Computed properties of HfRh5Ni2 (I4/mmm)

This crystal was built from MnRh5Ni2 (I4/mmm) by replacing Mn by Hf.

Method
The geometry is from r2SCAN (VASP, 500 eV cutoff) under symmetry constraints. Values from the machine-learned potential PET-OMat-S follow a separate relaxation.

Computing times, on virtual CPUs of a shared AMD EPYC server
Method | k-points | One run
r2SCAN (VASP) | 11×11×11 | not given
PET-OMat-S | n/a | under 1 s on 1 CPU
PBEsol+DMFT (w2dynamics) | 10×10×10 | 16 min on 8 CPUs
One run is the wall time to compute the 8-atom cell from scratch, at fixed geometry with those k-points, plus any analysis of its bands, orbitals and charges, which differs between methods. DMFT's k-points and times are for primitive cells, which can have fewer atoms, and one run covers its bands and all the iterations of its loop.

The properties listed below are for a state with no moment on Ni. The density of states is a broadened average over interpolated bands, and can be 20% or more from the value at the Fermi level itself.

Structure
The crystal is tetragonal (I4/mmm). Its primitive cell in fractional coordinates:
a, b, c = 3.846, 3.846, 7.867 Å; α, β, γ = 104.15°, 75.85°, 90°
Hf 0 0 0
Ni 0.2522 0.7478 0.4957
Ni 0.7478 0.2522 0.5043
Rh 0.5 0.5 0
Rh 0.6348 0.8652 0.7305
Rh 0.3652 0.1348 0.2695
Rh 0.1348 0.3652 0.7305
Rh 0.8652 0.6348 0.2695

Stability
At 0 K, PET-OMat-S finds no imaginary vibration in a supercell of 32 atoms.

Properties
Property | r2SCAN | PET-OMat-S
Formation energy (eV/atom) | −0.335 | −0.318
Volume per atom (Å³) | 13.65 | 13.96
Bulk modulus (GPa) | n/a | 211
Density of states at E_F (states/eV per atom) | 1.26 | n/a

It has no band gap in r2SCAN, and the states at the Fermi level are mainly Rh d and Ni d. Dynamical mean-field theory (PBEsol+DMFT in w2dynamics; U = 8.5 eV and J = 0.93 eV on Ni d; U = 4.5 eV and J = 0.67 eV on Rh d) describes the paramagnet at 600 K. Such results depend on U and J. The paramagnet is a Fermi liquid. It has a mass enhancement of 1.4 and no large unscreened d moment.